Relaxed structures: LiScS2

Hydrostatic pressure was applied to LiScS2. The atoms and the lattice relaxed at each pressure.

LiScS2 (R-3m), relaxed in PBEsol (GPAW):
{"group": "R-3m", "cell": {"a": 3.65, "c": 18.028}, "sites": [["Li", "3a", 0, 0, 0], ["S", "6c", 0, 0, 0.2472], ["Sc", "3b", 0, 0, 0.5]]}

LiScS2 (R-3m), relaxed in optB88-vdW (SIESTA):
{"group": "R-3m", "cell": {"a": 3.697, "c": 18.238}, "sites": [["Li", "3a", 0, 0, 0], ["S", "6c", 0, 0, 0.2471], ["Sc", "3b", 0, 0, 0.5]]}

LiScS2 (R-3m), at 2 GPa, relaxed in PBEsol (GPAW):
{"group": "R-3m", "cell": {"a": 3.62, "c": 17.766}, "sites": [["Li", "3a", 0, 0, 0], ["S", "6c", 0, 0, 0.2483], ["Sc", "3b", 0, 0, 0.5]]}

LiScS2 (R-3m), at 2 GPa, relaxed in optB88-vdW (SIESTA):
{"group": "R-3m", "cell": {"a": 3.665, "c": 17.969}, "sites": [["Li", "3a", 0, 0, 0], ["S", "6c", 0, 0, 0.2482], ["Sc", "3b", 0, 0, 0.5]]}

LiScS2 (R-3m), at 4 GPa, relaxed in PBEsol (GPAW):
{"group": "R-3m", "cell": {"a": 3.593, "c": 17.545}, "sites": [["Li", "3a", 0, 0, 0], ["S", "6c", 0, 0, 0.2493], ["Sc", "3b", 0, 0, 0.5]]}

LiScS2 (R-3m), at 4 GPa, relaxed in optB88-vdW (SIESTA):
{"group": "R-3m", "cell": {"a": 3.637, "c": 17.739}, "sites": [["Li", "3a", 0, 0, 0], ["S", "6c", 0, 0, 0.2492], ["Sc", "3b", 0, 0, 0.5]]}

LiScS2 (R-3m), at 8 GPa, relaxed in PBEsol (GPAW):
{"group": "R-3m", "cell": {"a": 3.546, "c": 17.186}, "sites": [["Li", "3a", 0, 0, 0], ["S", "6c", 0, 0, 0.2508], ["Sc", "3b", 0, 0, 0.5]]}

LiScS2 (R-3m), at 8 GPa, relaxed in optB88-vdW (SIESTA):
{"group": "R-3m", "cell": {"a": 3.588, "c": 17.366}, "sites": [["Li", "3a", 0, 0, 0], ["S", "6c", 0, 0, 0.2507], ["Sc", "3b", 0, 0, 0.5]]}
